Relaxed structures: Mg3SSeTe

A uniaxial stress strained Mg3SSeTe along [11-20]. Positive strain is tensile. Indices refer to the conventional cell of the ordered crystal (P3m1). The atoms and the rest of the lattice relaxed, so that the only stress is the imposed one.

Mg3SSeTe (P3m1), -1% uniaxial strain along [11-20], relaxed in PBE (VASP):
{"group": "Cm", "cell": {"a": 7.44, "b": 4.234, "c": 10.569, "beta": 90.39}, "sites": [["Mg", "2a", 0.1663, 0.5, 0.6771], ["Mg", "2a", 0.3325, 0, 0.3513], ["Mg", "2a", 0.4996, 0.5, 0.9749], ["S", "2a", 0.1671, 0.5, 0.91], ["Se", "2a", 0.3341, 0, 0.5965], ["Te", "2a", 0.0003, 0, 0.2402]]}

Mg3SSeTe (P3m1), -0.5% uniaxial strain along [11-20], relaxed in PBE (VASP):
{"group": "Cm", "cell": {"a": 7.424, "b": 4.256, "c": 10.559, "beta": 90.19}, "sites": [["Mg", "2a", 0.1665, 0.5, 0.6769], ["Mg", "2a", 0.3329, 0, 0.3512], ["Mg", "2a", 0.4998, 0.5, 0.9748], ["S", "2a", 0.1669, 0.5, 0.9101], ["Se", "2a", 0.3337, 0, 0.5967], ["Te", "2a", 0.0002, 0, 0.2404]]}

Mg3SSeTe (P3m1), +0.5% uniaxial strain along [11-20], relaxed in PBE (VASP):
{"group": "Cm", "cell": {"a": 7.392, "b": 4.299, "c": 10.537, "beta": 90.2}, "sites": [["Mg", "2a", 0.1662, 0.5, 0.3509], ["Mg", "2a", 0.3332, 0, 0.6766], ["Mg", "2a", 0.4998, 0.5, 0.9745], ["S", "2a", 0.3336, 0, 0.9103], ["Se", "2a", 0.1671, 0.5, 0.597], ["Te", "2a", 0.0001, 0, 0.2407]]}

Mg3SSeTe (P3m1), +1% uniaxial strain along [11-20], relaxed in PBE (VASP):
{"group": "Cm", "cell": {"a": 7.375, "b": 4.32, "c": 10.526, "beta": 90.41}, "sites": [["Mg", "2a", 0.1658, 0.5, 0.3508], ["Mg", "2a", 0.333, 0, 0.6765], ["Mg", "2a", 0.4997, 0.5, 0.9743], ["S", "2a", 0.3338, 0, 0.9104], ["Se", "2a", 0.1675, 0.5, 0.5971], ["Te", "2a", 0.0003, 0, 0.2409]]}

Mg3SSeTe (P3m1), +1% uniaxial strain along [11-20], other dimensions held, relaxed in PBE (VASP):
{"group": "Cm", "cell": {"a": 7.408, "b": 4.32, "c": 10.548, "beta": 90.0}, "sites": [["Mg", "2a", 0.166, 0.5, 0.6493], ["Mg", "2a", 0.3332, 0, 0.3235], ["Mg", "2a", 0.4992, 0.5, 0.0256], ["S", "2a", 0.3333, 0, 0.0897], ["Se", "2a", 0.1676, 0.5, 0.403], ["Te", "2a", 0.0007, 0, 0.759]]}
